Relaxed structures from a DFT study of interstitial Si in La2O3 (P-3m1)

They can include metastable forms and reference structures, such as a clean host or a free molecule. Learned potentials proposed many of the starting structures, and made any amorphous part.

A periodic cell (La48O72Si, charge +4), relaxed in r2SCAN:
121
Lattice="-11.8058 -6.8161 0 0 -13.6322 0 -7.8705 0 12.2532" pbc="T T T"
O -3.933 -6.802 0.049
O -9.903 -17.007 0.104
O -3.92 -13.682 0.102
O -7.872 -13.617 0.096
O -11.808 -13.455 0.06
O -5.761 -10.289 0.059
O -9.794 -10.163 0.103
O -1.89 -10.187 0.109
O -7.893 -6.88 0.109
O -6.037 -3.468 0.054
O -2.025 -3.337 0.111
La -11.81 -11.353 1.429
La -3.941 -11.338 1.427
La -7.864 -4.529 1.425
La -11.8 -17.597 1.463
La -6.042 -14.783 1.545
La -9.791 -14.617 1.547
La -7.775 -11.453 1.547
La -9.355 -8.224 1.462
La -5.769 -7.97 1.541
La -2.007 -7.807 1.542
Si -11.807 -6.8 1.465
La -4.03 -4.627 1.542
La -2.457 -1.397 1.462
O -1.358 -12.828 1.94
O -11.809 -8.369 1.941
O -10.445 -6.017 1.935
O -7.939 -15.934 2.181
O -5.831 -12.521 2.182
O -9.841 -12.399 2.184
O -3.865 -9.11 2.178
O -5.97 -5.706 2.173
O -1.972 -5.588 2.179
O -11.804 -15.564 2.286
O -7.591 -9.235 2.283
O -4.214 -2.417 2.286
O -3.757 -11.448 3.783
O -11.809 -11.139 3.787
O -8.045 -4.634 3.781
O -11.8 -18.014 3.897
O -13.903 -8.007 3.897
O -9.713 -8.015 3.896
O -5.984 -14.762 4.022
O -13.807 -14.682 4.026
O -9.803 -14.679 4.024
O -7.825 -11.411 4.022
O -5.823 -7.944 4.02
O -3.982 -4.595 4.021
La -13.699 -19.335 4.626
La -7.933 -15.957 4.618
La -5.814 -12.502 4.617
La -13.746 -12.393 4.615
La -9.867 -12.393 4.62
La -3.874 -9.146 4.615
La -11.813 -8.987 4.62
La -9.904 -5.711 4.618
La -5.993 -5.685 4.616
La -11.803 -15.782 4.703
La -7.779 -9.126 4.702
La -4.026 -2.31 4.703
O -11.802 -6.8 5.972
O -15.706 -20.388 6.118
O -13.799 -17.094 6.112
O -11.806 -13.479 6.089
O -5.783 -10.279 6.086
O -13.715 -10.2 6.116
O -9.894 -10.198 6.12
O -7.906 -6.752 6.116
O -6.027 -3.462 6.088
O -9.816 -3.449 6.119
O -15.742 -13.615 6.283
O -7.869 -13.618 6.273
La -15.716 -18.176 7.639
La -13.821 -14.705 7.627
La -9.803 -14.712 7.616
La -15.761 -11.407 7.625
La -7.853 -11.398 7.615
La -11.803 -11.318 7.64
La -13.799 -7.957 7.632
La -9.808 -7.951 7.633
La -5.841 -7.918 7.626
La -11.811 -4.5 7.632
La -7.896 -4.541 7.641
La -5.958 -1.108 7.619
O -11.819 -15.86 8.24
O -15.763 -9.097 8.244
O -7.837 -9.08 8.243
O -15.727 -15.904 8.334
O -13.769 -12.459 8.335
O -9.834 -12.464 8.324
O -5.888 -12.492 8.326
O -11.803 -9.031 8.306
O -13.739 -5.691 8.309
O -9.877 -5.684 8.306
O -5.925 -5.669 8.338
O -7.889 -2.262 8.327
O -15.745 -18.186 10.138
O -17.698 -14.745 10.109
O -13.788 -14.743 10.105
O -9.859 -14.748 10.089
O -15.742 -11.358 10.109
O -11.782 -11.335 10.134
O -7.857 -11.334 10.089
O -17.708 -7.953 10.091
O -13.789 -7.962 10.101
O -9.811 -7.94 10.099
O -11.818 -4.506 10.1
O -7.894 -4.512 10.136
La -11.841 -15.883 10.649
La -15.735 -9.101 10.649
La -7.852 -9.051 10.647
La -17.702 -19.308 10.711
La -15.735 -15.897 10.739
La -17.723 -12.48 10.741
La -13.769 -12.468 10.741
La -9.832 -12.47 10.708
La -11.8 -9.061 10.727
La -13.765 -5.676 10.725
La -9.852 -5.671 10.726
La -7.886 -2.256 10.712
O -7.875 -13.618 12.089

A periodic cell (La48O72Si), relaxed in r2SCAN:
121
Lattice="-11.8058 -6.8161 0 0 -13.6322 0 -7.8705 0 12.2532" pbc="T T T"
O -3.934 -13.629 0.016
O -2 -10.285 0.002
O -9.78 -10.214 0.028
O -1.939 -3.432 0.035
O -11.817 -6.833 0.054
O -3.961 -6.814 0.102
O -11.815 -13.593 0.21
La -5.898 -14.751 1.474
La -3.93 -11.392 1.5
La -9.849 -7.953 1.496
La -5.881 -7.904 1.541
La -1.97 -7.916 1.523
La -3.924 -4.56 1.511
La -7.841 -4.515 1.497
La -1.975 -1.166 1.51
La -11.818 -18.269 1.553
La -9.828 -14.763 1.57
La -11.839 -11.369 1.593
La -7.832 -11.29 1.576
O -11.787 -15.973 2.085
O -5.907 -12.464 2.144
O -9.8 -5.673 2.133
O -7.856 -15.894 2.168
O -9.806 -12.468 2.161
O -1.984 -12.526 2.183
O -11.824 -9.103 2.179
O -3.94 -9.104 2.159
O -7.838 -9.024 2.2
O -5.906 -5.662 2.168
O -1.985 -5.666 2.239
O -3.953 -2.287 2.152
O -11.811 -18.227 3.942
O -13.683 -14.802 3.877
O -5.902 -14.687 3.86
O -3.921 -11.384 3.943
O -9.906 -7.976 3.879
O -9.849 -14.744 3.965
O -11.764 -11.362 4.032
O -7.871 -11.33 3.971
O -13.772 -7.956 3.968
O -7.857 -4.515 3.969
O -3.936 -4.546 4.029
O -5.837 -7.917 4.115
La -13.782 -19.324 4.632
La -11.766 -15.965 4.607
La -7.823 -15.871 4.626
La -9.793 -12.502 4.649
La -5.908 -12.473 4.625
La -11.833 -9.075 4.622
La -3.818 -9.117 4.561
La -7.914 -9.023 4.624
La -9.806 -5.709 4.612
La -3.992 -2.232 4.604
La -13.757 -12.538 4.651
La -5.92 -5.603 4.652
O -8.144 -6.929 5.953
O -5.909 -3.026 5.979
O -13.705 -17.058 6.061
O -15.381 -13.846 6.068
O -7.855 -13.594 6.121
O -3.948 -13.605 6.13
O -9.854 -3.427 6.11
O -11.771 -13.658 6.176
O -5.911 -10.265 6.168
O -13.771 -10.237 6.172
O -9.726 -10.139 6.247
O -11.777 -6.879 6.169
O -5.751 -5.576 7.136
La -5.631 -7.96 7.209
La -15.738 -18.21 7.637
La -13.69 -14.782 7.637
La -9.811 -14.785 7.646
La -15.624 -11.289 7.576
La -9.917 -7.951 7.633
La -13.774 -7.949 7.644
La -7.839 -4.635 7.635
La -5.924 -1.124 7.638
La -11.779 -11.379 7.654
La -7.842 -11.279 7.717
La -11.784 -4.551 7.651
O -15.669 -15.951 8.242
O -11.752 -15.941 8.334
O -13.747 -12.498 8.322
O -9.794 -12.49 8.308
O -5.919 -12.466 8.34
O -15.743 -9.062 8.312
O -11.849 -9.126 8.297
O -13.76 -5.678 8.294
O -9.861 -5.678 8.3
O -7.869 -2.297 8.293
O -7.722 -8.938 8.549
Si -7.374 -7.341 9.195
O -17.59 -14.541 9.804
O -15.869 -11.411 10.01
O -15.728 -18.169 10.078
O -13.756 -14.783 10.114
O -9.836 -14.784 10.099
O -11.825 -11.407 10.094
O -17.716 -7.936 10.119
O -13.789 -7.943 10.084
O -11.759 -4.59 10.121
O -7.733 -4.492 10.095
O -7.884 -11.373 10.155
O -10.001 -8.04 10.165
La -15.761 -15.885 10.672
La -13.823 -12.509 10.729
La -15.75 -9.082 10.738
La -9.725 -5.77 10.713
La -7.87 -2.269 10.74
La -17.679 -19.305 10.765
La -11.791 -15.958 10.761
La -9.865 -12.537 10.753
La -11.875 -9.135 10.77
La -13.756 -5.673 10.751
La -17.692 -12.4 11.084
La -7.988 -9.23 11.086
O -17.664 -16.966 12.175
O -13.781 -17.048 12.237
O -15.785 -13.635 12.219
O -13.853 -10.239 12.217
O -15.718 -6.816 12.235

A periodic cell (La48O72Si, charge +1, atomic moments summing to 0.6 μB), relaxed in r2SCAN:
121
Lattice="-11.8058 -6.8161 0 0 -13.6322 0 -7.8705 0 12.2532" pbc="T T T"
O -11.78 -13.606 0.001
O -7.865 -13.61 0.004
O -9.807 -10.187 0.05
O -7.727 -6.81 0.013
O -3.896 -6.834 0.035
O -3.92 -13.698 0.058
O -1.872 -3.325 0.116
La -9.54 -7.897 1.098
La -9.846 -14.762 1.518
La -5.914 -14.744 1.517
La -7.865 -11.356 1.509
La -3.917 -11.355 1.518
La -1.923 -7.975 1.51
La -5.81 -7.947 1.511
La -3.891 -4.568 1.524
La -7.758 -4.484 1.511
La -2.111 -1.146 1.5
La -11.727 -18.276 1.565
La -11.784 -11.309 1.565
O -2.003 -12.495 2.136
O -7.826 -9.059 2.133
O -9.637 -5.603 2.13
O -11.778 -15.941 2.156
O -7.869 -15.858 2.179
O -9.842 -12.476 2.184
O -5.894 -12.471 2.167
O -3.89 -9.108 2.189
O -5.842 -5.693 2.195
O -1.912 -5.686 2.173
O -3.987 -2.304 2.175
O -11.74 -8.974 2.342
Si -11.392 -7.482 3.078
O -9.923 -7.92 3.811
O -7.857 -11.328 3.946
O -11.74 -18.12 4.013
O -13.756 -14.795 3.957
O -9.837 -14.748 3.968
O -5.894 -14.728 3.969
O -11.811 -11.365 4.005
O -3.883 -11.393 3.988
O -13.895 -8.062 4.031
O -5.881 -7.975 3.97
O -3.914 -4.577 3.961
O -7.778 -4.479 3.984
La -13.678 -19.398 4.583
La -11.793 -15.891 4.625
La -7.852 -15.841 4.637
La -13.781 -12.552 4.629
La -9.81 -12.488 4.627
La -5.878 -12.463 4.623
La -7.88 -9.064 4.574
La -3.909 -9.129 4.63
La -5.869 -5.706 4.625
La -9.713 -5.534 4.661
La -3.996 -2.314 4.651
La -11.94 -9.309 5.05
O -7.941 -6.817 6.031
O -15.716 -13.635 6.129
O -7.861 -13.61 6.113
O -13.788 -10.34 6.14
O -9.826 -10.216 6.08
O -5.916 -10.212 6.106
O -9.757 -3.417 6.12
O -13.754 -17.031 6.18
O -11.796 -13.636 6.176
O -15.724 -6.81 6.225
O -5.877 -3.386 6.174
O -11.825 -6.812 6.275
La -15.694 -18.179 7.619
La -13.762 -14.805 7.647
La -15.73 -11.395 7.641
La -7.854 -11.335 7.61
La -5.891 -7.971 7.633
La -9.817 -14.761 7.654
La -11.803 -11.471 7.733
La -13.764 -7.887 7.679
La -9.829 -7.912 7.656
La -11.781 -4.553 7.651
La -7.829 -4.492 7.665
La -5.847 -1.11 7.66
O -11.794 -9.148 8.219
O -15.748 -15.906 8.295
O -11.775 -15.91 8.306
O -13.779 -12.535 8.346
O -9.797 -12.505 8.315
O -5.893 -12.471 8.29
O -15.699 -9.11 8.301
O -7.866 -9.065 8.282
O -9.786 -5.652 8.315
O -5.91 -5.696 8.279
O -13.74 -5.65 8.347
O -7.826 -2.224 8.322
O -7.857 -11.323 10.04
O -15.704 -18.17 10.078
O -17.704 -14.758 10.075
O -13.762 -14.789 10.1
O -9.834 -14.765 10.098
O -15.736 -11.387 10.083
O -11.792 -11.406 10.12
O -13.71 -7.941 10.07
O -9.836 -7.932 10.079
O -11.745 -4.54 10.128
O -7.84 -4.504 10.106
O -17.616 -7.931 10.173
La -17.705 -19.228 10.691
La -15.749 -15.907 10.742
La -11.807 -15.901 10.742
La -15.631 -9.136 10.681
La -11.763 -9.117 10.737
La -7.851 -2.221 10.745
La -17.708 -12.509 10.751
La -13.779 -12.524 10.775
La -9.771 -12.488 10.774
La -7.858 -9.089 10.755
La -13.734 -5.658 10.765
La -9.786 -5.682 10.76
O -7.819 -13.574 12.131
O -17.689 -17.018 12.188
O -13.748 -10.216 12.212
O -9.834 -10.209 12.204
O -13.753 -3.419 12.249

A periodic cell (La48O72Si, charge +3, atomic moments summing to 0.6 μB), relaxed in r2SCAN:
121
Lattice="-11.8058 -6.8161 0 0 -13.6322 0 -7.8705 0 12.2532" pbc="T T T"
O -3.851 -13.694 0.028
O -7.861 -13.619 0.002
O -1.895 -10.233 0.002
O -3.915 -6.846 0.027
O -7.739 -6.729 0.011
O -0.013 -6.738 0.003
O -5.968 -3.473 0.046
O -9.849 -17.273 0.13
O -1.757 -3.282 0.107
La -9.54 -8.1 0.66
La -11.803 -18.136 1.489
La -9.825 -14.762 1.51
La -5.893 -14.783 1.503
La -11.776 -11.363 1.497
La -7.855 -11.378 1.501
La -3.898 -11.38 1.516
La -5.867 -7.951 1.505
La -1.971 -7.944 1.495
La -7.852 -4.554 1.516
La -3.937 -4.564 1.517
La -1.991 -1.136 1.498
O -11.797 -15.892 2.14
O -7.861 -15.913 2.148
O -5.874 -12.497 2.141
O -7.963 -9.024 2.099
O -1.939 -5.667 2.145
O -3.92 -2.287 2.146
O -9.836 -12.501 2.169
O -1.927 -12.507 2.159
O -3.928 -9.119 2.156
O -5.899 -5.679 2.189
O -11.383 -8.663 2.257
O -9.998 -6.248 2.264
Si -10.927 -7.323 3.086
O -13.782 -14.787 3.936
O -9.827 -14.754 3.919
O -5.873 -14.759 3.939
O -11.822 -11.281 3.903
O -7.842 -11.323 3.916
O -5.918 -7.983 3.927
O -3.945 -4.568 3.931
O -7.953 -4.548 3.922
O -11.671 -18.13 3.961
O -3.885 -11.39 3.963
O -13.727 -8.081 3.989
O -10.027 -7.84 4.354
La -13.668 -19.352 4.597
La -11.799 -15.866 4.597
La -7.852 -15.851 4.599
La -13.789 -12.53 4.586
La -9.82 -12.483 4.601
La -5.878 -12.484 4.597
La -7.873 -9.083 4.561
La -3.935 -9.117 4.6
La -5.92 -5.696 4.611
La -3.942 -2.306 4.603
La -11.959 -9.311 5.036
La -9.752 -5.421 5.037
O -9.776 -16.941 6.117
O -11.78 -13.614 6.097
O -7.864 -13.626 6.059
O -13.794 -10.373 6.084
O -9.827 -10.302 6.082
O -5.936 -10.192 6.091
O -7.819 -6.752 6.102
O -3.942 -6.812 6.108
O -5.91 -3.427 6.118
O -13.748 -17.06 6.15
O -15.699 -6.832 6.163
O -11.965 -6.681 6.273
La -15.73 -18.165 7.602
La -13.771 -14.802 7.621
La -9.826 -14.761 7.601
La -15.709 -11.449 7.583
La -7.875 -11.342 7.576
La -5.9 -7.975 7.627
La -9.835 -7.932 7.623
La -13.768 -7.84 7.638
La -5.843 -1.137 7.611
La -11.789 -11.468 7.714
La -11.864 -4.519 7.711
La -7.762 -4.513 7.697
O -5.906 -12.518 8.249
O -15.694 -9.138 8.23
O -11.801 -9.126 8.152
O -9.809 -5.643 8.197
O -15.737 -15.9 8.291
O -11.8 -15.88 8.305
O -13.753 -12.558 8.326
O -9.799 -12.514 8.302
O -7.898 -9.058 8.264
O -5.876 -5.722 8.322
O -7.812 -2.221 8.291
O -13.799 -5.623 8.387
O -9.85 -14.779 10.033
O -15.701 -11.432 10.031
O -7.864 -11.309 10.016
O -13.697 -7.939 10.038
O -9.855 -7.931 10.045
O -15.755 -18.153 10.06
O -17.717 -14.833 10.14
O -13.763 -14.803 10.116
O -11.792 -11.374 10.114
O -7.853 -4.542 10.073
O -17.591 -7.987 10.248
O -11.753 -4.52 10.164
La -17.733 -19.23 10.641
La -15.55 -9.217 10.555
La -15.715 -15.916 10.744
La -11.79 -15.866 10.744
La -9.783 -12.513 10.744
La -11.783 -9.104 10.726
La -7.908 -9.084 10.714
La -9.799 -5.69 10.729
La -7.923 -2.257 10.665
La -17.685 -12.536 10.752
La -13.759 -12.537 10.767
La -13.774 -5.651 10.782
O -7.891 -13.613 12.095
O -13.781 -10.203 12.187
O -17.685 -10.355 12.25

A periodic cell (La24O36Si, charge +4), relaxed in r2SCAN:
61
Lattice="7.8705 0 -6.1266 -3.9353 6.8161 -6.1266 3.9353 6.8161 6.1266" pbc="T T T"
O 1.987 5.689 -8.49
O 5.959 5.675 -8.516
La 3.968 4.541 -8.279
O 3.966 8.895 -8.214
La 6.016 7.897 -7.712
La 1.933 7.912 -7.65
O 5.818 10.14 -6.16
O 5.347 3.751 -6.055
O 7.832 6.73 -6.073
O 0.132 6.788 -6.058
O 2.643 3.722 -6.049
O 3.972 6.08 -6.046
Si 3.988 4.515 -5.56
La -1.865 5.711 -4.816
La 7.901 9.015 -4.816
La 5.869 12.533 -4.809
La 7.958 2.159 -4.568
La 0.068 9.138 -4.615
La 4.028 9.209 -4.569
La 6.243 5.787 -4.455
La 1.765 5.88 -4.474
La 3.892 1.932 -4.445
O 7.901 11.367 -4.431
O 5.95 1.134 -3.967
O 0.033 4.511 -4.004
O -1.877 7.96 -4.014
O 5.912 7.968 -3.984
O 3.916 11.416 -3.997
O 7.966 4.405 -3.903
O 3.985 4.516 -3.94
O 2.082 8.075 -3.927
O 7.886 9.069 -2.384
O 3.927 2.193 -2.117
O -0.14 2.354 -2.114
O 1.96 5.733 -2.149
O 6.001 5.692 -2.126
O 9.832 5.651 -2.085
O 0.062 9.056 -2.098
O 4.118 9.183 -2.094
O 1.981 12.527 -2.074
La 9.782 7.897 -1.581
La 3.95 11.456 -1.576
La 1.843 1.204 -1.471
La 7.903 4.386 -1.475
La 3.961 4.537 -1.46
La 0.038 4.605 -1.539
La 5.997 7.921 -1.528
La 2.125 8.026 -1.481
La 0.019 11.346 -1.468
O -0.009 0.154 -0.036
O 5.862 3.424 -0.028
O 2.008 3.462 -0.049
O 3.972 6.74 -0.025
O 2.11 10.144 -0.029
O 7.869 6.909 0.066
La 2.03 5.607 1.515
La 5.844 5.667 1.513
La 3.822 9.069 1.548
O 1.961 7.876 2.122
O 3.957 4.529 2.245
O 5.769 7.942 2.219

A periodic cell (La24O36Si, charge +4), relaxed in r2SCAN:
61
Lattice="7.8705 0 -6.1266 -3.9353 6.8161 -6.1266 3.9353 6.8161 6.1266" pbc="T T T"
O 1.855 5.917 -8.439
O 5.92 5.949 -8.438
O 3.829 9.138 -7.959
La 3.938 4.749 -7.752
La 5.893 8.099 -7.493
La 2.092 7.856 -7.075
O -2.935 6.973 -6.619
O 5.542 3.871 -6.153
O 4.026 6.8 -6.153
O 6.032 10.233 -6.128
O 0.09 6.486 -6.046
O 1.709 10.137 -5.981
O 5.877 0.996 -5.175
La 3.8 2.368 -5.02
La -1.845 5.578 -4.671
La 5.836 12.408 -4.713
La 5.752 5.754 -4.593
La 3.939 9.067 -4.582
La 7.895 9.162 -4.574
La 0.04 9.077 -4.512
La 1.82 5.479 -4.437
O -2.493 8.326 -4.396
O 3.946 11.301 -4.141
O 7.899 11.467 -4.064
La 7.034 2.55 -4.038
O 1.968 7.814 -4.015
O 5.933 8.008 -3.965
O 3.817 4.469 -3.942
O 7.878 4.712 -3.907
O -0.089 4.274 -3.65
O 4.716 2.135 -2.696
O 2.041 12.171 -2.487
O 5.799 5.566 -2.164
O 3.907 8.992 -2.199
O 0.003 9.068 -2.179
La 2.915 0.607 -2.054
O 7.839 9.193 -2.08
O 1.935 5.525 -1.974
O 9.938 5.854 -1.975
La 3.964 4.276 -1.619
La 5.912 7.857 -1.585
La 4.023 11.196 -1.593
La 0.092 11.368 -1.563
La 1.957 7.838 -1.523
La 7.938 4.723 -1.434
La 9.827 8.129 -1.402
La -0.185 4.754 -1.321
O 2.543 2.408 -0.499
O -0.031 2.554 -0.32
O 7.562 6.731 -0.191
O -0.006 6.907 -0.024
O 2.067 10.295 0.02
O 5.769 10.288 0.001
Si 1.218 1.649 0.114
O 3.821 6.857 0.093
La 5.743 5.555 1.299
La 3.929 9.048 1.278
La 1.95 5.887 1.647
O 3.732 4.501 2.128
O 5.9 7.977 2.08
O 2.058 8.111 2.307

A periodic cell (La24O36Si, charge +1, atomic moments summing to 0.6 μB), relaxed in r2SCAN:
61
Lattice="7.8705 0 -6.1266 -3.9353 6.8161 -6.1266 3.9353 6.8161 6.1266" pbc="T T T"
O 5.783 5.585 -8.318
O 3.963 9.054 -8.274
O 1.994 5.718 -8.22
La 3.929 4.464 -7.723
La 5.979 7.851 -7.676
La 1.92 8.037 -7.666
O -0.01 6.899 -6.263
O 5.842 3.325 -6.162
O 1.994 3.455 -6.061
O 4.058 6.83 -6.07
O 5.863 10.282 -6.118
O 7.838 13.59 -6.059
O 7.815 6.812 -5.982
La 2.245 5.74 -5.021
La -2.107 5.683 -4.685
La 3.902 2.281 -4.641
La 5.919 5.749 -4.555
La 0.06 8.998 -4.566
La 7.864 9.042 -4.648
La 4.024 9.162 -4.643
La 5.866 12.51 -4.627
La 7.846 2.203 -4.542
O 7.852 4.495 -4.022
O 3.939 4.578 -3.978
O -2.012 7.957 -3.998
O 2.14 8.057 -3.998
O 7.82 11.325 -4.009
O 5.859 1.143 -3.93
O 5.908 7.979 -3.902
O 3.899 11.43 -3.943
O 0.059 4.68 -3.782
Si 0.385 6.185 -3.051
O 1.861 5.749 -2.326
O 3.897 2.323 -2.227
O 5.888 5.688 -2.154
O 9.794 5.672 -2.211
O 7.869 9.038 -2.21
O 1.911 12.523 -2.168
O -0.033 2.267 -2.12
O 0.06 9.157 -2.078
O 4.001 9.174 -2.137
La 1.986 1.16 -1.513
La 7.848 4.515 -1.51
La 3.886 4.567 -1.523
La 5.907 7.947 -1.478
La 9.789 7.911 -1.509
La 2.092 8.103 -1.47
La -0.059 11.388 -1.524
La 3.908 11.448 -1.517
La -0.14 4.334 -1.094
O 1.935 3.446 -0.093
O 5.855 3.443 -0.089
O 3.847 6.82 -0.094
O 7.875 6.829 -0.012
O 2.093 10.286 0.061
La 1.963 5.693 1.502
La 5.857 5.676 1.503
La 3.94 9.184 1.583
O 3.911 4.514 2.147
O 2.005 7.974 2.149
O 5.853 7.958 2.14

A periodic cell (La24O36Si, charge +4), relaxed in HSE06:
61
Lattice="7.8705 0 -6.1266 -3.9353 6.8161 -6.1266 3.9353 6.8161 6.1266" pbc="T T T"
Si 3.936 6.817 -10.741
O 6.024 5.602 -8.35
O 3.947 9.232 -8.35
O 1.841 5.616 -8.349
La 3.908 4.626 -7.686
La 2.054 7.938 -7.687
La 5.853 7.887 -7.687
O 3.937 6.818 -6.229
O 2.198 3.345 -6.116
O 7.806 7.045 -6.118
O 1.802 10.053 -6.118
O 5.965 3.402 -6.018
O -0.033 6.762 -6.017
O 5.882 10.285 -6.018
La 3.926 2.305 -4.701
La 7.896 2.804 -4.726
La -1.518 5.391 -4.724
La 0.031 9.079 -4.702
La 7.853 9.064 -4.703
La 5.433 12.255 -4.724
La 2.093 5.649 -4.611
La 5.869 5.805 -4.61
La 3.846 9 -4.611
O 6.527 0.797 -4.128
O -2.57 7.586 -4.139
O 7.859 12.07 -4.13
O 0.268 4.394 -3.924
O 4.003 4.543 -3.945
O 7.869 4.849 -3.926
O 1.935 7.896 -3.944
O 5.872 8.013 -3.947
O 3.675 11.208 -3.928
O 4.076 2.177 -2.305
O -0.153 9.017 -2.309
O 7.886 9.261 -2.309
O 0.038 2.226 -2.145
O 2.027 5.679 -2.112
O 5.879 5.734 -2.112
O 9.861 5.735 -2.148
O 3.904 9.04 -2.114
O 1.91 12.489 -2.146
La 2.031 1.113 -1.564
La 0.084 4.514 -1.559
La 3.991 4.49 -1.553
La 7.859 4.633 -1.558
La 5.926 8.028 -1.554
La 9.828 8.017 -1.565
La -0.051 11.319 -1.565
La 3.868 11.306 -1.563
La 1.892 7.937 -1.549
O 1.963 3.357 0.068
O 3.938 6.817 0.146
O 7.927 6.844 0.068
O 1.921 10.26 0.066
La 5.754 5.685 1.506
La 2.049 5.809 1.507
La 4.007 8.956 1.506
O 3.886 4.508 2.17
O 5.96 7.925 2.172
O 1.965 8.015 2.171
O 3.929 6.814 6.019

A periodic cell (La24O36Si, charge +3, net moment 1 μB), relaxed in HSE06:
61
Lattice="7.8705 0 -6.1266 -3.9353 6.8161 -6.1266 3.9353 6.8161 6.1266" pbc="T T T"
O 4.373 4.988 -9.984
Si 4.794 6.338 -9.16
O 2.07 5.544 -8.363
O 4.06 9.183 -8.193
O 5.671 5.849 -7.871
La 2.057 7.892 -7.65
La 6.015 8.243 -7.194
La 3.765 4.388 -7.143
O 5.947 3.359 -6.135
O 0.136 6.854 -6.115
O 1.863 10.179 -6.058
O 6.209 10.397 -6.076
O 3.681 6.887 -5.946
La -1.712 5.543 -5.469
La -0.022 9.1 -4.654
La 5.919 12.53 -4.704
La 7.849 2.332 -4.615
La 5.872 5.715 -4.602
La 3.784 9.029 -4.603
La 3.962 2.17 -4.535
La 1.89 5.746 -4.513
La 7.952 9.208 -4.48
O 3.895 4.504 -4.091
O 5.922 8.017 -4.093
O 3.959 11.357 -4.062
O -0.172 4.625 -3.997
O 7.818 4.58 -3.994
O 5.939 1.129 -3.949
O -2.163 7.396 -3.88
O 1.862 7.969 -3.843
O 9.775 5.705 -2.253
O -0.146 9.112 -2.251
O 3.951 2.257 -2.183
O -0.011 2.353 -2.249
O 5.845 5.69 -2.208
O 3.904 9.041 -2.239
O 1.912 5.604 -2.091
O 7.817 9.195 -2.128
O 2.035 12.476 -2.033
La 4.071 11.279 -1.739
La -0.08 11.414 -1.66
La 1.91 1.225 -1.602
La -0.114 4.554 -1.582
La 7.84 4.624 -1.558
La 3.926 4.512 -1.544
La 5.841 7.947 -1.55
La 1.892 7.959 -1.474
La 9.853 7.969 -1.517
O 5.775 10.185 -0.068
O 7.912 6.801 0.008
O 3.946 6.859 -0.019
O 0.03 6.968 -0.001
O 1.921 10.109 0.004
O 1.908 3.172 0.105
La 1.923 5.735 1.471
La 5.883 5.673 1.481
La 3.921 9.089 1.474
O 3.909 4.577 2.099
O 5.882 7.929 2.159
O 1.944 7.98 2.191
O 3.856 6.846 5.954

A periodic cell (La24O36Si, charge +2), relaxed in HSE06:
61
Lattice="7.8705 0 -6.1266 -3.9353 6.8161 -6.1266 3.9353 6.8161 6.1266" pbc="T T T"
O 4.4 4.958 -10.008
Si 4.707 6.433 -9.197
O 1.975 5.523 -8.358
O 4.051 9.263 -8.127
O 5.747 5.842 -7.991
La 2.098 7.865 -7.694
La 3.806 4.448 -7.255
La 5.984 8.189 -7.231
O 5.916 3.408 -6.17
O 0.16 6.84 -6.108
O 6.212 10.395 -6.059
O 3.721 6.863 -5.968
O 1.847 10.219 -6.029
La -1.682 5.53 -5.405
La 3.906 2.207 -4.555
La 7.861 2.283 -4.559
La 5.88 5.699 -4.599
La 3.796 9.043 -4.617
La -0.027 9.072 -4.647
La 5.967 12.554 -4.646
La 1.917 5.734 -4.531
La 7.948 9.215 -4.509
O 5.921 8.011 -4.102
O 3.946 11.361 -4.065
O 5.858 1.182 -3.984
O 3.908 4.521 -4.043
O -0.107 4.577 -4.023
O 7.82 4.566 -3.983
O -2.076 7.41 -3.939
O 1.88 7.965 -3.857
O -0.016 2.339 -2.24
O 3.932 2.259 -2.167
O 5.844 5.704 -2.205
O 9.781 5.718 -2.24
O 3.907 9.024 -2.247
O -0.141 9.095 -2.232
O 7.82 9.207 -2.165
O 1.919 5.605 -2.097
O 2.009 12.47 -2.004
La 4.03 11.257 -1.718
La 1.908 1.217 -1.577
La -0.119 4.557 -1.581
La 5.87 7.962 -1.552
La -0.095 11.401 -1.629
La 3.934 4.507 -1.534
La 7.84 4.664 -1.521
La 1.891 7.94 -1.482
La 9.842 7.985 -1.503
O 11.687 6.877 -0.133
O 5.833 10.17 -0.066
O 3.939 6.843 0.006
O 7.86 6.843 -0.031
O 0.03 6.941 -0.003
O 1.945 10.081 -0.007
O 1.907 3.167 0.122
La 1.916 5.716 1.484
La 5.863 5.66 1.492
La 3.923 9.057 1.481
O 3.894 4.561 2.13
O 5.867 7.912 2.184
O 1.941 7.971 2.19

A periodic cell (La24O36Si, charge +1, net moment 1 μB), relaxed in HSE06:
61
Lattice="7.8705 0 -6.1266 -3.9353 6.8161 -6.1266 3.9353 6.8161 6.1266" pbc="T T T"
Si 4.316 6.188 -9.177
O 5.79 5.754 -8.457
O 1.844 5.585 -8.322
O 4 9.155 -8.208
La 2.053 7.845 -7.679
La 6.03 8.104 -7.605
La 3.789 4.324 -7.232
O 5.855 3.458 -6.233
O 7.775 6.815 -6.225
O 0.118 6.821 -6.06
O 6.037 10.288 -6.066
O 3.869 6.805 -5.97
La -1.677 5.739 -5.009
La 5.76 12.501 -4.677
La 7.935 2.173 -4.558
La 5.895 5.692 -4.615
La 3.932 9.04 -4.638
La 0.09 9.161 -4.631
La 3.918 2.198 -4.531
La 1.985 5.751 -4.544
La 7.872 9.18 -4.54
O 5.863 1.138 -3.991
O 3.915 4.491 -4.022
O 7.845 4.513 -3.982
O 0.013 4.58 -3.976
O 5.938 7.971 -3.974
O -1.793 8.057 -3.997
O 3.884 11.323 -4.006
O 1.975 7.983 -3.898
O 7.927 11.502 -3.778
O -0.041 2.326 -2.231
O 1.96 5.692 -2.154
O 5.858 5.671 -2.209
O 9.78 5.708 -2.172
O 3.931 9.038 -2.206
O 3.961 2.231 -2.148
O 7.835 9.076 -2.127
O 0.064 9.181 -2.137
O 1.993 12.535 -2.092
La 3.927 11.283 -1.605
La 1.913 1.224 -1.55
La 3.915 4.507 -1.519
La -0.044 4.567 -1.534
La 7.808 4.569 -1.539
La 1.963 7.948 -1.485
La 5.857 7.909 -1.52
La 9.856 7.978 -1.523
La -0.029 11.454 -1.523
O 1.92 3.446 -0.097
O 5.858 3.472 0.016
O 3.943 6.836 -0.013
O 5.854 10.142 -0.045
O 7.839 6.765 0.076
O 2.001 10.282 0.07
La 1.92 5.674 1.513
La 5.866 5.695 1.512
La 3.903 9.106 1.493
O 1.918 7.96 2.138
O 3.898 4.614 2.182
O 5.861 7.963 2.195
O 3.928 6.902 5.982
